Computed properties of NaBiCl6 (R-3m)

This crystal was derived from CsSbCl6 (R-3m) by replacing Sb by Bi, then replacing Cs by Na.

HSE06: hybrid DFT (VASP), gave the structure
G0W0@HSE06: many-body GW (VASP), at the HSE06 geometry
r2SCAN: meta-GGA DFT (VASP), relaxed for itself
PET-OMat-S: machine-learned potential, relaxed for itself

Computing times, on virtual CPUs of a shared Intel Xeon server
Method | k-points | One run
HSE06 (VASP) | 3×3×3 | 7.5 min on 2 CPUs
r2SCAN (VASP) | 4×4×4 | 2.7 min on 1 CPU
SCAN (VASP) | 4×4×4 | 3.6 min on 1 CPU
HSEsol (VASP) | 3×3×3 | 70 s on 8 CPUs
G0W0@HSE06 (VASP) | 2×2×2 | 12 min on 16 CPUs
evGW@r2SCAN (VASP) | 2×2×2 | 10 min on 16 CPUs
PET-OMat-S | n/a | under 1 s on 1 CPU
One run is the wall time to compute the 8-atom cell from scratch, at fixed geometry with those k-points, plus any analysis of its bands, orbitals and charges, which differs between methods. Semilocal runs correct the energies, forces and stresses of HSE06 (VASP) for a coarse k-mesh, and a single run's time leaves them out.

A machine-learned potential finds that this structure, once disturbed, distorts and gains at least 86 meV per atom. The G0W0@HSE06 gap is rough, as its basis and k-mesh aren't fully converged. Spin-orbit coupling is left out of the properties listed below, though the crystal holds Bi. The HSE06 k-mesh is coarse, which can put its gap about 0.05 eV off.

Trigonal, R-3m (No. 166, hexagonal axes), with a = 7.028 Å, c = 19.301 Å
Cl 18h (0.0036, 0.5018, 0.0918)
Bi 3b (0, 0, 1/2)
Na 3a (0, 0, 0)

Bi has 6 Cl at 2.47 Å.

Property | Method and value
Band gap (eV) | HSE06 gives 1.75, G0W0@HSE06 gives 3.35, r2SCAN gives 0.68
Formation energy (eV/atom) | HSE06 gives −0.759, r2SCAN gives −0.890, PET-OMat-S gives −0.939
Volume per atom (Å³) | HSE06 gives 34.40, r2SCAN gives 33.38, PET-OMat-S gives 35.02
Harmonic-mean electron mass (m_e) | r2SCAN gives 0.529

In HSE06 the gap is indirect; the conduction edge is mainly Cl p and Bi s. evGW@r2SCAN tends to overestimate gaps. The self-consistent evGW@r2SCAN in the program VASP gives a band gap of 3.77 eV.

At 0 K, PET-OMat-S finds it unstable, with imaginary vibration at the zone centre (down to 66i cm⁻¹).